Relaxed structures: Np4SO3

In Np4SO3, one S atom in 4 was replaced by Se or Br. All runs used one cell of 32 atoms, in which the atoms and the lattice relaxed.

Se substituting for S in Np4SO3 (Pm-3m), 1 in 4, spin-polarized, relaxed in PBEsol:
{"group": "Im-3m", "cell": {"a": 9.978}, "sites": [["Np", "8c", 0.25, 0.25, 0.25], ["Np", "12d", 0, 0.25, 0.5], ["Np", "12e", 0, 0, 0.2558], ["O", "24h", 0, 0.25, 0.25], ["S", "6b", 0, 0, 0.5], ["Se", "2a", 0, 0, 0]]}

Br substituting for S in Np4SO3 (Pm-3m), 1 in 4, spin-polarized, relaxed in PBEsol:
{"group": "Im-3m", "cell": {"a": 9.971}, "sites": [["Br", "2a", 0, 0, 0], ["Np", "8c", 0.25, 0.25, 0.25], ["Np", "12d", 0, 0.25, 0.5], ["Np", "12e", 0, 0, 0.2553], ["O", "24h", 0, 0.2502, 0.2502], ["S", "6b", 0, 0, 0.5]]}
